Relaxed structures: MgCdZnO3

In MgCdZnO3, every Cd atom was replaced by Ca, Cu, Ge or Hg. Each began in the structure of MgCdZnO3, and the atoms and the lattice relaxed within its symmetry.

MgCdZnO3 (P3m1), relaxed in PBEsol:
{"group": "P3m1", "cell": {"a": 3.312, "c": 8.291}, "sites": [["Cd", "1c", "2/3", "1/3", 0.3413], ["Mg", "1a", 0, 0, 0.6763], ["O", "1a", 0, 0, 0.9141], ["O", "1b", "1/3", "2/3", 0.2235], ["O", "1c", "2/3", "1/3", 0.605], ["Zn", "1b", "1/3", "2/3", 0.9898]]}

MgCuZnO3 (P3m1), held on the lattice of MgCdZnO3, spin-polarized, relaxed in PBEsol:
{"group": "P3m1", "cell": {"a": 3.312, "c": 8.291}, "sites": [["Cu", "1c", "2/3", "1/3", 0.3332], ["Mg", "1a", 0, 0, 0.661], ["O", "1a", 0, 0, 0.9177], ["O", "1b", "1/3", "2/3", 0.2517], ["O", "1c", "2/3", "1/3", 0.5848], ["Zn", "1b", "1/3", "2/3", 0.0015]]}
